Relaxed structures: Pt3TeS3Se2

One point defect at a time was put into Pt3TeS3Se2: Te vacancy; F interstitial. The perfect cell has 36 atoms. Its lattice was held, and the atoms relaxed.

Pt3TeS3Se2 (P3m1), relaxed in r2SCAN+rVV10:
{"group": "P3m1", "cell": {"a": 3.699, "c": 15.368}, "sites": [["Pt", "1b", "1/3", "2/3", 0.3179], ["Pt", "1b", "1/3", "2/3", 0.6744], ["Pt", "1b", "1/3", "2/3", 0.9967], ["S", "1a", 0, 0, 0.2383], ["S", "1a", 0, 0, 0.5979], ["S", "1a", 0, 0, 0.9203], ["Se", "1c", "2/3", "1/3", 0.0809], ["Se", "1c", "2/3", "1/3", 0.7587], ["Te", "1c", "2/3", "1/3", 0.4149]]}

A neutral Te vacancy in Pt3TeS3Se2 (P3m1), 36-atom cell, relaxed in r2SCAN+D3(BJ):
{"group": "P3m1", "cell": {"a": 7.396, "c": 15.262}, "sites": [["Pt", "1b", "1/3", "2/3", 0.3302], ["Pt", "1b", "1/3", "2/3", 0.683], ["Pt", "1b", "1/3", "2/3", 0.9997], ["Pt", "3d", 0.3277, 0.1638, 0.6843], ["Pt", "3d", 0.3333, 0.1667, 0.3289], ["Pt", "3d", 0.3335, 0.1667, 0.0012], ["S", "1c", "2/3", "1/3", 0.0785], ["S", "1c", "2/3", "1/3", 0.4053], ["S", "1c", "2/3", "1/3", 0.7541], ["S", "3d", 0.1637, 0.3274, 0.7594], ["S", "3d", 0.1655, 0.3309, 0.4068], ["S", "3d", 0.1672, 0.3343, 0.0771], ["Se", "1a", 0, 0, 0.2443], ["Se", "1a", 0, 0, 0.9166], ["Se", "3d", 0.0017, 0.5008, 0.2447], ["Se", "3d", 0.5012, 0.0025, 0.9159], ["Te", "3d", 0.5001, 0.0002, 0.5845]]}

A neutral Te vacancy in Pt3TeS3Se2 (P3m1), 36-atom cell, relaxed in rVV10:
{"group": "P3m1", "cell": {"a": 7.565, "c": 15.218}, "sites": [["Pt", "1b", "1/3", "2/3", 0.0016], ["Pt", "1b", "1/3", "2/3", 0.3306], ["Pt", "1b", "1/3", "2/3", 0.6801], ["Pt", "3d", 0.3265, 0.1632, 0.6818], ["Pt", "3d", 0.3334, 0.1667, 0.3298], ["Pt", "3d", 0.3335, 0.1668, 0.0028], ["S", "1c", "2/3", "1/3", 0.0817], ["S", "1c", "2/3", "1/3", 0.4077], ["S", "1c", "2/3", "1/3", 0.754], ["S", "3d", 0.1633, 0.3265, 0.7582], ["S", "3d", 0.1658, 0.3317, 0.4091], ["S", "3d", 0.1669, 0.3339, 0.0803], ["Se", "1a", 0, 0, 0.2434], ["Se", "1a", 0, 0, 0.9163], ["Se", "3d", 0.0013, 0.5007, 0.2436], ["Se", "3d", 0.5013, 0.0026, 0.9155], ["Te", "3d", 0.5005, 0.001, 0.5804]]}

A neutral Te vacancy in Pt3TeS3Se2 (P3m1), 36-atom cell, relaxed in r2SCAN+rVV10:
{"group": "P3m1", "cell": {"a": 7.398, "c": 15.368}, "sites": [["Pt", "1b", "1/3", "2/3", 0.3298], ["Pt", "1b", "1/3", "2/3", 0.6837], ["Pt", "1b", "1/3", "2/3", 0.9994], ["Pt", "3d", 0.328, 0.164, 0.6849], ["Pt", "3d", 0.3334, 0.1667, 0.3285], ["Pt", "3d", 0.3334, 0.1667, 0.0009], ["S", "1c", "2/3", "1/3", 0.0779], ["S", "1c", "2/3", "1/3", 0.4046], ["S", "1c", "2/3", "1/3", 0.7544], ["S", "3d", 0.1638, 0.3275, 0.7597], ["S", "3d", 0.1655, 0.331, 0.406], ["S", "3d", 0.1672, 0.3344, 0.0765], ["Se", "1a", 0, 0, 0.2443], ["Se", "1a", 0, 0, 0.9168], ["Se", "3d", 0.0017, 0.5008, 0.2448], ["Se", "3d", 0.5012, 0.0025, 0.9161], ["Te", "3d", 0.5001, 0.0001, 0.5856]]}

A neutral F interstitial in Pt3TeS3Se2 (P3m1), 36-atom cell, relaxed in r2SCAN+D3(BJ):
{"group": "P3m1", "cell": {"a": 7.396, "c": 15.262}, "sites": [["F", "1c", "2/3", "1/3", 0.5455], ["Pt", "1b", "1/3", "2/3", 0.0035], ["Pt", "1b", "1/3", "2/3", 0.3127], ["Pt", "1b", "1/3", "2/3", 0.7073], ["Pt", "3d", 0.3301, 0.1651, 0.6977], ["Pt", "3d", 0.333, 0.1665, 0.3097], ["Pt", "3d", 0.3341, 0.167, 0.0044], ["S", "1c", "2/3", "1/3", 0.0807], ["S", "1c", "2/3", "1/3", 0.3807], ["S", "1c", "2/3", "1/3", 0.7739], ["S", "3d", 0.1631, 0.3263, 0.7791], ["S", "3d", 0.1659, 0.3319, 0.3888], ["S", "3d", 0.1669, 0.3337, 0.0793], ["Se", "1a", 0, 0, 0.2271], ["Se", "1a", 0, 0, 0.9207], ["Se", "3d", 0.0021, 0.501, 0.2276], ["Se", "3d", 0.5005, 0.001, 0.9205], ["Te", "1a", 0, 0, 0.5975], ["Te", "3d", 0.0123, 0.5062, 0.6031]]}

A neutral F interstitial in Pt3TeS3Se2 (P3m1), 36-atom cell, relaxed in rVV10:
{"group": "P3m1", "cell": {"a": 7.565, "c": 15.218}, "sites": [["F", "1c", "2/3", "1/3", 0.5435], ["Pt", "1b", "1/3", "2/3", 0.0041], ["Pt", "1b", "1/3", "2/3", 0.3178], ["Pt", "1b", "1/3", "2/3", 0.7027], ["Pt", "3d", 0.3296, 0.1648, 0.6934], ["Pt", "3d", 0.3329, 0.1665, 0.3137], ["Pt", "3d", 0.3342, 0.1671, 0.0052], ["S", "1c", "2/3", "1/3", 0.0831], ["S", "1c", "2/3", "1/3", 0.383], ["S", "1c", "2/3", "1/3", 0.7713], ["S", "3d", 0.1631, 0.3263, 0.7763], ["S", "3d", 0.1659, 0.3318, 0.3948], ["S", "3d", 0.167, 0.334, 0.0814], ["Se", "1a", 0, 0, 0.2296], ["Se", "1a", 0, 0, 0.9198], ["Se", "3d", 0.0029, 0.5015, 0.2298], ["Se", "3d", 0.5006, 0.0012, 0.9194], ["Te", "1a", 0, 0, 0.5911], ["Te", "3d", 0.0126, 0.5063, 0.5974]]}

A neutral F interstitial in Pt3TeS3Se2 (P3m1), 36-atom cell, relaxed in r2SCAN+rVV10:
{"group": "P3m1", "cell": {"a": 7.398, "c": 15.368}, "sites": [["F", "1c", "2/3", "1/3", 0.5455], ["Pt", "1b", "1/3", "2/3", 0.0034], ["Pt", "1b", "1/3", "2/3", 0.3122], ["Pt", "1b", "1/3", "2/3", 0.7076], ["Pt", "3d", 0.3303, 0.1651, 0.6981], ["Pt", "3d", 0.3331, 0.1666, 0.3093], ["Pt", "3d", 0.334, 0.167, 0.0043], ["S", "1c", "2/3", "1/3", 0.0803], ["S", "1c", "2/3", "1/3", 0.3806], ["S", "1c", "2/3", "1/3", 0.774], ["S", "3d", 0.1632, 0.3263, 0.7792], ["S", "3d", 0.166, 0.3319, 0.3881], ["S", "3d", 0.1668, 0.3337, 0.0789], ["Se", "1a", 0, 0, 0.2271], ["Se", "1a", 0, 0, 0.9209], ["Se", "3d", 0.0019, 0.501, 0.2276], ["Se", "3d", 0.5005, 0.0009, 0.9207], ["Te", "1a", 0, 0, 0.5985], ["Te", "3d", 0.0121, 0.5061, 0.6039]]}
